Magnetic moments of InMn7O12 (C2/m)

The starting structure is that of BiMn7O12 (C2/m), with Bi replaced by In.

VASP relaxed the atoms and the lattice in PBE+U, with PBE PAW potentials (O, Mn_pv, In_d), a 520 eV cutoff, Gaussian smearing of 0.05 eV, U = 3.9 eV on Mn d and 4×4×4 k-points along the computed cell's own vectors. r2SCAN was run once at that geometry, with no U, from the same starting spins. The spins are collinear and spin–orbit coupling is left out, so no moment has an orbital part. An atom's moment is the part within a sphere round it, so the atoms' moments needn't add up to the cell's. In a test, such moments on V to Ni lay typically 0.2 to 0.4 μB from measured ordered moments. In a test, a search of spin orders like the one below ended with antiparallel spins for three in four known antiferromagnets, and with parallel ones for seven in eight ferromagnets.

Computing times, on virtual CPUs of a shared server
Method | k-points | Work | Runs | Total CPU time
PBE+U (VASP) | 4×4×4 | 1 cell of 20 atoms, relaxed | 5 | 1.8 h
r2SCAN (VASP) | 4×4×4 | 1 cell of 20 atoms, fixed geometry | 1 | 38 min
A total includes any relaxation, mostly from another method's geometry, and further runs for band edges, spin states, other properties or references, whose cells and meshes can differ.

A machine-learned potential finds that the relaxed structure, once disturbed, distorts and gains about 16 meV per atom or more. In a metal, r2SCAN tends to overstate moments. The PBE+U formation energy is against the pure elements, each relaxed by the same method but with no U on Mn. It includes the fitted corrections of Wang et al. (2021) that the Materials Project uses: −0.687 eV for each O and −1.668 eV for each Mn. In a test on known compounds, such values lay typically 0.05 eV per atom from measured enthalpies, and over 0.18 in one case of ten. It doesn't show whether the crystal is stable against other compounds.

Property | Method and value
Net spin moment of the 20-atom cell | PBE+U gives 28.00 μB, r2SCAN gives 27.95 μB
Formation energy | PBE+U gives −1.901 eV/atom
Volume | PBE+U gives 10.73 Å³ per atom

In PBE+U the state given has parallel spins, and no gap or one of under 0.1 eV. Its spins started with sizes of 5 μB on Mn. The crystal was first relaxed from a start with parallel spins, and two other patterns of signs were then tried at that geometry. The first state is the one given. The nearest other had antiparallel spins that don't cancel, with a net moment of 4.00 μB for this cell, and lay 56 meV per atom of Mn above it. An order that wasn't tried may lie lower. The relaxation kept the symmetry of the atoms and their starting spins. Any distortions of under 0.02 Å were then averaged out.

The crystal is monoclinic, C2/m (No. 12), with a = 10.425 Å, b = 7.708 Å, c = 7.433 Å, β = 134.1°. These and the sites are of the conventional cell, and the computed one has 20 atoms.

Element | Site | Position | Spin moment in PBE+U (μB) | Spin moment in r2SCAN (μB)
O | 8j | 0.3015, 0.1692, 0.3096 | −0.08 | −0.01
O | 4i | 0.8581, 0, 0.1360 | −0.06 | −0.01
O | 4i | 0.2037, 0, 0.5446 | −0.05 | 0.03
O | 8j | 0.4870, 0.1846, 0.1659 | −0.05 | 0.02
Mn | 2c | 0, 0, 1/2 | 3.97 | 3.84
Mn | 2d | 0, 1/2, 1/2 | 4.07 | 3.96
Mn | 2b | 0, 1/2, 0 | 3.98 | 3.87
Mn | 4e | 1/4, 1/4, 0 | 3.91 | 3.75
Mn | 4f | 1/4, 1/4, 1/2 | 3.97 | 3.81
In | 2a | 0, 0, 0 | 0.07 | 0.07